Hf3STe2Se3 (P1)

This crystal was derived from Hf3SSe5 (R3; itself made from HfSe2 by substitution) by replacing 40% of the Se by Te in an ordered pattern.

Method
Structure relaxed by r2SCAN+D3(BJ) in our DFT code. Also run on that structure: the hybrid HSE06+D3(BJ) (our DFT code) and r2SCAN+D3(BJ)+SOC (our DFT code). Relaxed separately: rVV10 (our DFT code).

Computing times, on virtual CPUs of a shared AMD EPYC server
Method | k-points | One run
r2SCAN+D3(BJ) (our DFT code) | 6×6×6 | 3 min on 2 CPUs
r2SCAN+D3(BJ) (GPAW) | 6×6×6 | not given
rVV10 (our DFT code) | 6×6×6 | 2.2 min on 2 CPUs
M11-L (VASP) | 6×6×6 | not given
r2SCAN+D3(BJ)+SOC (our DFT code) | 6×6×6 | 3.3 min on 8 CPUs
HSEsol (our DFT code) | 3×3×3 | 77 s on 2 CPUs
HSE06+D3(BJ) (our DFT code) | 3×3×3 | 74 s on 2 CPUs
One run is the wall time to compute the 9-atom cell from scratch, at fixed geometry with those k-points, plus any analysis of its bands, orbitals and charges, which differs between methods.

The formation energy's elemental references include the S8 molecule.

Structure
{"space_group": "P1 (No. 1)", "abc_angstrom": [6.581, 6.59, 7.395], "angles": [65.38, 65.91, 60.08], "sites": [["S", "1a", 0.0675, 0.0666, 0.79], ["Se", "1a", 0.9261, 0.589, 0.2326], ["Se", "1a", 0.4059, 0.405, 0.7612], ["Se", "1a", 0.594, 0.2659, 0.2328], ["Te", "1a", 0.2568, 0.9092, 0.2775], ["Te", "1a", 0.7461, 0.7607, 0.7178], ["Hf", "1a", 0.3249, 0.6661, 0.9978], ["Hf", "1a", 0.0018, 0.3308, 0.995], ["Hf", "1a", 0.6769, 0.0068, 0.9954]]}

Properties
Method | Band gap (eV) | Formation energy (eV/atom) | Volume per atom (Å³)
r2SCAN+D3(BJ) | 0.47 | −1.409 | 27.15
HSE06+D3(BJ) | 0.77 | n/a | n/a
rVV10 | 0.19 | −1.164 | 27.66
r2SCAN+D3(BJ)+SOC | 0.26 | n/a | n/a

In r2SCAN+D3(BJ) the gap is indirect; the valence edge is mainly Te p and Se p; the conduction edge is mainly Hf d.

Stability
Its r2SCAN+D3(BJ) energy of mixing from Hf3SSe5 and Hf3STe5 in the R3 structure is +7 meV/atom.